Relaxed structures: SrV3O7

The amount of Cl in SrV3O7 was varied, by putting it in place of one O atom (2-fold site) in cells of 44 and 22 atoms. In each cell the atoms and the lattice relaxed.

SrV3O7 (Pmmn), spin-polarized, relaxed in r2SCAN0:
{"group": "Pmmn", "origin": 2, "cell": {"a": 5.252, "b": 10.39, "c": 5.436}, "sites": [["O", "2b", 0.25, 0.75, 0.1171], ["O", "4e", 0.25, 0.0512, 0.9078], ["O", "8g", 0.0136, 0.6198, 0.5391], ["Sr", "2a", 0.25, 0.25, 0.1464], ["V", "2b", 0.25, 0.75, 0.4117], ["V", "4e", 0.25, 0.0175, 0.6216]]}

Cl substituting for O (2-fold site) in SrV3O7 (Pmmn), 3.57% Cl, spin-polarized, relaxed in HSE06:
44
Lattice="-5.3112 -0.0067 -5.7215 5.3112 -0.0067 -5.7215 0 -10.4219 -0.0132" pbc="T T T"
O 0.046 -8.487 -10.792
O -0.04 -1.955 -10.768
V -0.021 -8.047 -9.259
V -0.01 -2.382 -9.224
O -1.262 -6.57 -8.86
O 1.212 -6.55 -8.916
O 1.242 -3.848 -8.89
O -1.265 -3.819 -8.826
O 1.366 -9.134 -8.398
O -1.408 -9.042 -8.305
V 2.656 -7.665 -8.307
O -1.396 -1.357 -8.263
O 1.408 -1.398 -8.31
V -0.012 -5.209 -8.174
V 2.656 -2.847 -7.958
V -2.656 -7.583 -7.928
V -2.656 -2.791 -7.886
Sr 0.043 -10.419 -6.58
O 0.006 -5.202 -6.574
O -2.656 -7.151 -6.381
O 2.656 -3.252 -6.408
O -2.656 -3.193 -6.335
Cl 2.656 -7.545 -6.045
O -0.046 -8.48 -5.071
O 0.04 -1.948 -5.047
Sr -2.656 -5.159 -4.926
O -2.656 -0.064 -4.919
Sr 2.656 -5.067 -4.805
O 2.656 -0.063 -4.833
V 0.021 -8.041 -3.537
V 0.01 -2.375 -3.503
V 2.656 -10.417 -3.252
V -2.656 -0.046 -3.322
O -1.212 -6.544 -3.194
O -1.242 -3.842 -3.169
O 1.262 -6.564 -3.138
O 1.265 -3.812 -3.105
O -1.366 -9.127 -2.676
O 1.408 -9.035 -2.584
O -1.408 -1.391 -2.588
V 0.012 -5.202 -2.452
O 1.396 -1.35 -2.541
Sr -0.043 -10.413 -0.858
O -0.006 -5.195 -0.853

Cl substituting for O (2-fold site) in SrV3O7 (Pmmn), 3.57% Cl, spin-polarized, relaxed in PBEsol:
44
Lattice="-5.2644 0.0067 -5.5351 5.2644 0.0067 -5.5351 0 -10.4285 0.012" pbc="T T T"
O 0.082 -8.392 -10.503
O -0.035 -1.999 -10.516
V 0.011 -8.008 -8.939
V -0.011 -2.381 -8.942
O 1.208 -6.507 -8.604
O 1.23 -3.829 -8.556
O -1.239 -6.555 -8.517
O -1.25 -3.812 -8.501
O 1.341 -9.146 -8.108
O -1.393 -9.034 -8.059
O 1.398 -1.366 -8.067
V 2.632 -7.681 -8.036
O -1.387 -1.332 -8.02
V -0.003 -5.188 -7.833
V 2.632 -2.806 -7.664
V -2.632 -7.588 -7.637
V -2.632 -2.762 -7.599
Sr 0.031 -10.416 -6.325
O 0.032 -5.193 -6.207
O -2.632 -7.216 -6.058
O 2.632 -3.152 -6.083
O -2.632 -3.114 -6.018
Cl 2.632 -7.591 -5.791
O -0.082 -8.398 -4.968
O 0.035 -2.005 -4.981
O -2.632 -0.044 -4.881
Sr -2.632 -5.155 -4.758
O 2.632 -0.069 -4.814
Sr 2.632 -5.081 -4.665
V -0.011 -8.015 -3.404
V 0.011 -2.387 -3.407
V -2.632 -0.032 -3.262
V 2.632 -10.422 -3.184
O -1.208 -6.513 -3.069
O 1.239 -6.562 -2.982
O -1.23 -3.836 -3.021
O 1.25 -3.819 -2.966
O -1.341 -9.152 -2.573
O 1.393 -9.041 -2.524
O -1.398 -1.373 -2.532
O 1.387 -1.338 -2.484
V 0.003 -5.194 -2.297
Sr -0.031 -10.423 -0.79
O -0.032 -5.2 -0.672

Cl substituting for O (2-fold site) in SrV3O7 (Pmmn), 3.57% Cl, spin-polarized, relaxed in r2SCAN:
44
Lattice="-5.3004 0.0018 -5.5339 5.3004 0.0018 -5.5339 0 -10.4902 0.0028" pbc="T T T"
O 0.077 -8.43 -10.526
O -0.04 -2.045 -10.519
V -0.007 -8.057 -8.963
V -0.012 -2.415 -8.946
O 1.213 -6.559 -8.582
O -1.254 -6.597 -8.509
O 1.239 -3.868 -8.546
O -1.261 -3.842 -8.482
O 1.359 -9.199 -8.148
O -1.404 -9.099 -8.069
O 1.406 -1.384 -8.08
V 2.65 -7.729 -8.046
O -1.394 -1.346 -8.027
V -0.008 -5.229 -7.82
V 2.65 -2.823 -7.66
V -2.65 -7.652 -7.625
V -2.65 -2.771 -7.586
Sr 0.042 -10.483 -6.34
O 0.017 -5.225 -6.197
O 2.65 -3.157 -6.08
O -2.65 -7.284 -6.047
O -2.65 -3.109 -6.005
Cl 2.65 -7.632 -5.785
O -0.077 -8.432 -4.992
O 0.04 -2.047 -4.985
O -2.65 -0.054 -4.906
Sr -2.65 -5.184 -4.762
O 2.65 -0.08 -4.817
Sr 2.65 -5.107 -4.655
V 0.007 -8.059 -3.43
V 0.012 -2.417 -3.413
V -2.65 -0.046 -3.287
V 2.65 0.002 -3.202
O -1.213 -6.561 -3.048
O 1.254 -6.598 -2.975
O -1.239 -3.869 -3.012
O 1.261 -3.844 -2.948
O -1.359 -9.201 -2.614
O 1.404 -9.101 -2.535
O -1.406 -1.386 -2.546
O 1.394 -1.348 -2.493
V 0.008 -5.231 -2.286
Sr -0.042 -10.485 -0.806
O -0.017 -5.227 -0.664

Cl substituting for O (2-fold site) in SrV3O7 (Pmmn), 3.57% Cl, spin-polarized, relaxed in r2SCAN+rVV10 (doubtful: it relaxed to a cell whose proportions differ from the given one's by over 8%):
44
Lattice="-5.2955 0.0063 -5.28 5.2955 0.0063 -5.28 0 -10.5309 0.0115" pbc="T T T"
O 0.069 -8.361 -10.148
O -0.039 -2.133 -10.145
V -0.015 -8.05 -8.572
V -0.012 -2.451 -8.561
O 1.203 -6.565 -8.161
O 1.239 -3.882 -8.101
O -1.26 -6.615 -8.037
O -1.258 -3.86 -8.033
O 1.356 -9.237 -7.839
O 1.405 -1.377 -7.756
O -1.403 -9.137 -7.722
V 2.648 -7.769 -7.733
O -1.392 -1.342 -7.696
V -0.003 -5.244 -7.384
V 2.648 -2.795 -7.272
V -2.648 -7.716 -7.203
V -2.648 -2.746 -7.197
Sr 0.053 -10.518 -6.038
O 0.038 -5.241 -5.757
O 2.648 -3.075 -5.683
O -2.648 -7.414 -5.607
O -2.648 -3.026 -5.607
Cl 2.648 -7.685 -5.477
O -0.069 -8.367 -4.868
O 0.039 -2.14 -4.865
O -2.648 -0.05 -4.843
O 2.648 -0.086 -4.729
Sr -2.648 -5.192 -4.544
Sr 2.648 -5.14 -4.437
V 0.015 -8.057 -3.292
V 0.012 -2.458 -3.281
V -2.648 -0.05 -3.219
V 2.648 0 -3.108
O -1.203 -6.571 -2.881
O 1.26 -6.621 -2.756
O -1.239 -3.888 -2.821
O 1.258 -3.867 -2.753
O -1.356 -9.243 -2.559
O -1.405 -1.383 -2.476
O 1.403 -9.144 -2.442
O 1.392 -1.349 -2.416
V 0.003 -5.25 -2.104
Sr -0.053 -10.524 -0.758
O -0.038 -5.247 -0.477

Cl substituting for O (2-fold site) in SrV3O7 (Pmmn), 3.57% Cl, spin-polarized, relaxed in r2SCAN0:
44
Lattice="-5.2882 -0.0031 -5.5511 5.2882 -0.0031 -5.5511 0 -10.429 -0.0062" pbc="T T T"
O 0.075 -8.414 -10.542
O -0.042 -2.022 -10.517
V -0.019 -8.023 -9.003
V -0.011 -2.403 -8.968
O -1.257 -6.562 -8.554
O 1.206 -6.541 -8.608
O 1.236 -3.854 -8.584
O -1.261 -3.824 -8.517
O 1.359 -9.14 -8.183
O -1.401 -9.051 -8.096
V 2.644 -7.677 -8.052
O 1.402 -1.385 -8.102
O -1.389 -1.347 -8.046
V -0.013 -5.207 -7.869
V -2.644 -7.608 -7.667
V 2.644 -2.818 -7.698
V -2.644 -2.765 -7.619
Sr 0.046 -10.424 -6.379
O 0.008 -5.201 -6.27
O -2.644 -7.221 -6.113
O 2.644 -3.17 -6.142
O -2.644 -3.12 -6.063
Cl 2.644 -7.595 -5.79
O -0.075 -8.411 -4.99
O 0.042 -2.019 -4.966
O -2.644 -0.058 -4.879
Sr -2.644 -5.161 -4.774
O 2.644 -0.085 -4.787
Sr 2.644 -5.074 -4.662
V 0.019 -8.02 -3.452
V 0.011 -2.4 -3.417
V -2.644 -0.045 -3.283
V 2.644 -10.429 -3.2
O -1.206 -6.538 -3.057
O 1.257 -6.558 -3.003
O -1.236 -3.851 -3.032
O 1.261 -3.821 -2.966
O -1.359 -9.137 -2.632
O -1.402 -1.382 -2.551
O 1.401 -9.048 -2.545
O 1.389 -1.344 -2.495
V 0.013 -5.204 -2.318
Sr -0.046 -10.421 -0.828
O -0.008 -5.198 -0.719

Cl substituting for O (2-fold site) in SrV3O7 (Pmmn), 7.14% Cl, spin-polarized, relaxed in HSE06:
22
Lattice="-5.3508 0 0 0 -0.0257 -5.7975 0 -10.469 -0.0498" pbc="T T T"
O 0 -8.573 -5.134
O 0 -1.932 -5.073
Sr -2.675 -5.047 -4.901
O -2.675 -0.126 -4.908
V 0 -8.1 -3.615
V 0 -2.376 -3.533
V -2.675 -0.047 -3.317
O -4.123 -6.569 -3.248
O -1.228 -6.569 -3.248
O -4.089 -3.832 -3.187
O -1.262 -3.832 -3.187
O -3.966 -9.155 -2.731
O -1.385 -9.155 -2.731
V -2.675 -7.676 -2.651
O -3.937 -1.388 -2.587
O -1.414 -1.388 -2.587
V 0 -5.224 -2.518
V -2.675 -2.824 -2.242
Sr 0 -10.453 -0.922
O 0 -5.208 -0.921
O -2.675 -3.223 -0.691
Cl -2.675 -7.512 -0.365

Cl substituting for O (2-fold site) in SrV3O7 (Pmmn), 7.14% Cl, spin-polarized, relaxed in PBEsol:
22
Lattice="-5.2847 0 0 0 0.0108 -5.494 0 -10.5342 0.0202" pbc="T T T"
O 0 -8.448 -4.905
O 0 -2.008 -4.928
O -2.642 -0.099 -4.813
Sr -2.642 -5.087 -4.639
V 0 -2.401 -3.356
V 0 -8.075 -3.345
V -2.642 -0.026 -3.197
O -4.076 -6.563 -3.002
O -1.209 -6.563 -3.002
O -4.041 -3.841 -2.941
O -1.244 -3.841 -2.941
O -3.952 -9.245 -2.566
O -1.333 -9.245 -2.566
V -2.642 -7.788 -2.581
O -3.884 -1.367 -2.472
O -1.401 -1.367 -2.472
V 0 -5.231 -2.262
V -2.642 -2.797 -2.057
Sr 0 -10.522 -0.764
O 0 -5.234 -0.636
O -2.642 -3.124 -0.472
Cl -2.642 -7.618 -0.303

Cl substituting for O (2-fold site) in SrV3O7 (Pmmn), 7.14% Cl, spin-polarized, relaxed in r2SCAN:
22
Lattice="-5.3436 0 0 0 -0.0091 -5.5881 0 -10.5505 -0.0176" pbc="T T T"
O 0 -8.528 -5.017
O 0 -2.035 -4.996
O -2.672 -0.126 -4.881
Sr -2.672 -5.085 -4.727
V 0 -8.126 -3.466
V 0 -2.421 -3.426
V -2.672 -0.047 -3.269
O -4.12 -6.596 -3.07
O -1.224 -6.596 -3.07
O -4.085 -3.863 -3.008
O -1.259 -3.863 -3.008
O -3.964 -9.236 -2.647
O -1.379 -9.236 -2.647
V -2.672 -7.753 -2.56
O -3.93 -1.383 -2.531
O -1.413 -1.383 -2.531
V 0 -5.256 -2.328
V -2.672 -2.809 -2.116
Sr 0 -10.546 -0.848
O 0 -5.242 -0.706
O -2.672 -3.129 -0.532
Cl -2.672 -7.619 -0.269

Cl substituting for O (2-fold site) in SrV3O7 (Pmmn), 7.14% Cl, spin-polarized, relaxed in r2SCAN+rVV10 (doubtful: it relaxed to a cell whose proportions differ from the given one's by over 8%):
22
Lattice="-5.3505 0 0 0 0.0032 -5.2856 0 -10.6117 0.0075" pbc="T T T"
O 0 -8.453 -4.847
O 0 -2.142 -4.843
O -2.675 -0.13 -4.781
Sr -2.675 -5.118 -4.469
V 0 -8.131 -3.279
V 0 -2.469 -3.261
V -2.675 -0.051 -3.164
O -4.129 -6.619 -2.83
O -1.221 -6.619 -2.83
O -4.092 -3.889 -2.774
O -1.259 -3.889 -2.774
O -3.971 -9.296 -2.542
O -1.38 -9.296 -2.542
V -2.675 -7.818 -2.443
O -3.934 -1.382 -2.437
O -1.417 -1.382 -2.437
V 0 -5.281 -2.107
V -2.675 -2.786 -1.954
Sr 0 -10.608 -0.771
O 0 -5.27 -0.479
O -2.675 -3.043 -0.36
Cl -2.675 -7.717 -0.137

Cl substituting for O (2-fold site) in SrV3O7 (Pmmn), 7.14% Cl, spin-polarized, relaxed in r2SCAN0:
22
Lattice="-5.3352 0 0 0 -0.0201 -5.6165 0 -10.4836 -0.038" pbc="T T T"
O 0 -8.515 -5.039
O 0 -2.008 -4.983
O -2.668 -0.135 -4.859
Sr -2.668 -5.056 -4.746
V 0 -8.085 -3.515
V 0 -2.403 -3.437
V -2.668 -0.048 -3.27
O -4.114 -6.567 -3.102
O -1.221 -6.567 -3.102
O -4.078 -3.843 -3.038
O -1.258 -3.843 -3.038
O -3.953 -9.172 -2.68
O -1.382 -9.172 -2.68
V -2.668 -7.698 -2.568
O -3.925 -1.381 -2.54
O -1.411 -1.381 -2.54
V 0 -5.229 -2.374
V -2.668 -2.8 -2.143
Sr 0 -10.475 -0.886
O 0 -5.213 -0.777
O -2.668 -3.142 -0.585
Cl -2.668 -7.564 -0.277
